Relaxed structures: AuScBrI3

In AuScBrI3, every Au atom was replaced by Cu or In. Each began in the structure of AuScBrI3, and the atoms and the lattice relaxed within its symmetry.

AuScBrI3 (P1), relaxed in r2SCAN+rVV10:
6
Lattice="0.4139 -0.0064 -6.457 -5.8873 -0.0047 -0.0019 2.7469 6.058 3.1329" pbc="T T T"
I -4.347 2.185 -5.247
Sc -0.098 3.607 -3.66
Au -2.939 5.235 -3.687
Br -1.481 2.2 -2.207
I 1.213 5.199 -1.778
I -1.57 5.412 0.92

CuScBrI3 (P1), relaxed in rVV10:
6
Lattice="0.2039 -0.065 -5.8653 -6.2214 -0.0076 -0.2196 3.0198 5.9516 3.0104" pbc="T T T"
Cu -3.264 3.858 -3.442
Sc -0.148 3.784 -3.239
Br -1.811 2.404 -1.931
I 1.451 5.437 -1.739
I -4.872 2.318 0.879
I -1.857 5.416 0.953

InScBrI3 (started in P1), relaxed in rVV10 (doubtful: it relaxed to a cell whose proportions differ from the given one's by over 8%):
{"group": "Cm", "cell": {"a": 11.953, "b": 5.902, "c": 7.444, "beta": 116.33}, "sites": [["Br", "2a", 0.2339, 0.5, 0.6172], ["I", "2a", 0.0394, 0.5, 0.0112], ["I", "2a", 0.055, 0, 0.6378], ["I", "2a", 0.3035, 0, 0.2842], ["In", "2a", 0.3991, 0.5, 0.1081], ["Sc", "2a", 0.0269, 0.5, 0.6307]]}

InScBrI3 (P1), held on the lattice of AuScBrI3, relaxed in r2SCAN+rVV10:
6
Lattice="0.4132 -0.0046 -6.4593 -5.8803 -0.0065 -0.0021 2.7456 6.0614 3.1325" pbc="T T T"
Sc -0.569 3.66 -3.758
Br -1.879 1.605 -3.123
I 1.718 4.489 -2.456
In -1.162 5.97 -1.646
I 0.36 2.527 0.588
I -2.207 5.611 1.185

InScBrI3 (P1), held on the lattice of AuScBrI3, relaxed in rVV10:
6
Lattice="0.4182 -0.0102 -6.4342 -5.9588 -0.0055 -0.0025 2.7815 6.0113 3.1258" pbc="T T T"
Sc -0.514 3.578 -3.789
Br -1.89 1.611 -2.984
I 1.735 4.487 -2.458
In -1.132 5.932 -1.609
I 0.314 2.527 0.462
I -2.304 5.514 1.225
